Computed properties of MnCr2GeSe6 (R3)

The starting structure is a calculated one from the Alexandria database (agm004947361).

Method
We optimised the atoms and lattice with plane-wave r2SCAN in our DFT code, keeping the symmetry. We then ran the hybrid HSE06 (our DFT code) on the result. For comparison we relaxed it with PBEsol (our DFT code) and the machine-learned potential MACE-MPA-0.

Computing times, on virtual CPUs of a shared AMD EPYC server
Method | k-points | One run
r2SCAN (our DFT code) | 6×6×6 | 2.1 min on 2 CPUs
r2SCAN (VASP) | 6×6×6 | not given
PBEsol (our DFT code) | 6×6×6 | 2.1 min on 1 CPU
rSCAN (VASP) | 6×6×6 | not given
TM (VASP) | 6×6×6 | not given
HSE06 (our DFT code) | 6×6×6 | 1.8 min on 16 CPUs
MACE-MPA-0 | n/a | under 1 s on 1 CPU
PBEsol+DMFT (w2dynamics) | 6×6×6 | not given
One run is the wall time to compute the 10-atom cell from scratch, at fixed geometry with those k-points, plus any analysis of its bands, orbitals and charges, which differs between methods. DMFT's k-points and times are for primitive cells, which can have fewer atoms, and one run covers its bands and all the iterations of its loop.

r2SCAN tends to overstate a metal's moments. The formation energy's elemental references include antiferromagnetic fcc Mn. HSE06 tends to make a metal's bands too wide and its moments too large, so a GGA is often nearer to measurement. The density of states is a broadened average over interpolated bands, and can be 20% or more from the value at the Fermi level itself. Bulk MnCr2GeSe6 was computed with parallel spins. At its relaxed geometry under PBEsol, the lower of two antiparallel starts ends about 85 meV per magnetic atom higher, and no other order was tried.

Structure
data_MnCr2GeSe6
_symmetry_space_group_name_H-M 'R3'
_symmetry_Int_Tables_number 146
_cell_length_a 6.476
_cell_length_b 6.476
_cell_length_c 17.325
_cell_angle_alpha 90
_cell_angle_beta 90
_cell_angle_gamma 120
loop_
_atom_site_label
_atom_site_fract_x
_atom_site_fract_y
_atom_site_fract_z
Cr1 0 0 0.1936
Cr2 0 0 0.6907
Mn1 0 0 0.999
Ge1 0 0 0.4956
Se1 0.3272 0.3526 0.2638
Se2 0.3103 0.0147 0.096

Properties
Formation energy (eV/atom): r2SCAN gives −0.603, PBEsol gives −0.364, MACE-MPA-0 gives −0.387
Spin moment per atom (μB): r2SCAN gives 0.96, HSE06 gives 1.09, PBEsol gives 0.90
Volume per atom (Å³): r2SCAN gives 20.97, PBEsol gives 19.90, MACE-MPA-0 gives 21.13
Bulk modulus (GPa): MACE-MPA-0 gives 57
Density of states at E_F (states/eV per atom): r2SCAN gives 0.39, HSE06 gives 0.19, PBEsol gives 0.34

It has no band gap in r2SCAN. It has none in HSE06 either. Dynamical mean-field theory (PBEsol+DMFT in w2dynamics; U = 4.5 eV and J = 0.7 eV on Cr d; U = 6 eV and J = 0.76 eV on Mn d; a static U of 3 eV on Se p) describes the paramagnet at 600 K. Such results depend on U and J, and some true Mott insulators stay metals. The paramagnet is a bad metal, in which d electrons of Cr and Mn scatter too strongly to form quasiparticles, so it has no mass enhancement. It has unscreened d moments of up to 4.0 μB.

Stability
At 0 K, MACE-MPA-0 finds no imaginary vibration in a supercell of 80 atoms.